Relaxed structures: HfZr4Zn3

In HfZr4Zn3, every Hf atom was replaced by Ti, Nb or Ta. Each began in the structure of HfZr4Zn3, and the atoms and the lattice relaxed within its symmetry.

HfZr4Zn3 (P4/mmm), relaxed in r2SCAN-L (VASP) (doubtful: it relaxed to a cell whose proportions differ from the given one's by over 8%):
{"group": "P4/mmm", "cell": {"a": 3.285, "c": 14.55}, "sites": [["Hf", "1a", 0, 0, 0], ["Zn", "1b", 0, 0, 0.5], ["Zn", "2g", 0, 0, 0.2653], ["Zr", "2h", 0.5, 0.5, 0.1449], ["Zr", "2h", 0.5, 0.5, 0.3825]]}

TiZr4Zn3 (P4/mmm), relaxed in r2SCAN-L (VASP) (doubtful: it relaxed to a cell whose proportions differ from the given one's by over 8%):
{"group": "P4/mmm", "cell": {"a": 3.273, "c": 14.163}, "sites": [["Ti", "1a", 0, 0, 0], ["Zn", "1b", 0, 0, 0.5], ["Zn", "2g", 0, 0, 0.2573], ["Zr", "2h", 0.5, 0.5, 0.1339], ["Zr", "2h", 0.5, 0.5, 0.3785]]}

TiZr4Zn3 (P4/mmm), relaxed in r2SCAN (GPAW) (doubtful: it relaxed to a cell whose proportions differ from the given one's by over 8%):
{"group": "P4/mmm", "cell": {"a": 3.28, "c": 14.066}, "sites": [["Ti", "1a", 0, 0, 0], ["Zn", "1b", 0, 0, 0.5], ["Zn", "2g", 0, 0, 0.2577], ["Zr", "2h", 0.5, 0.5, 0.1341], ["Zr", "2h", 0.5, 0.5, 0.3786]]}

NbZr4Zn3 (P4/mmm), relaxed in r2SCAN-L (VASP):
{"group": "P4/mmm", "cell": {"a": 3.392, "c": 13.243}, "sites": [["Nb", "1a", 0, 0, 0], ["Zn", "1b", 0, 0, 0.5], ["Zn", "2g", 0, 0, 0.2527], ["Zr", "2h", 0.5, 0.5, 0.1276], ["Zr", "2h", 0.5, 0.5, 0.3764]]}

TaZr4Zn3 (P4/mmm), relaxed in r2SCAN-L (VASP):
{"group": "P4/mmm", "cell": {"a": 3.36, "c": 13.519}, "sites": [["Ta", "1a", 0, 0, 0], ["Zn", "1b", 0, 0, 0.5], ["Zn", "2g", 0, 0, 0.2541], ["Zr", "2h", 0.5, 0.5, 0.1301], ["Zr", "2h", 0.5, 0.5, 0.377]]}

TaZr4Zn3 (P4/mmm), relaxed in r2SCAN (GPAW):
{"group": "P4/mmm", "cell": {"a": 3.347, "c": 13.556}, "sites": [["Ta", "1a", 0, 0, 0], ["Zn", "1b", 0, 0, 0.5], ["Zn", "2g", 0, 0, 0.2551], ["Zr", "2h", 0.5, 0.5, 0.1305], ["Zr", "2h", 0.5, 0.5, 0.3773]]}
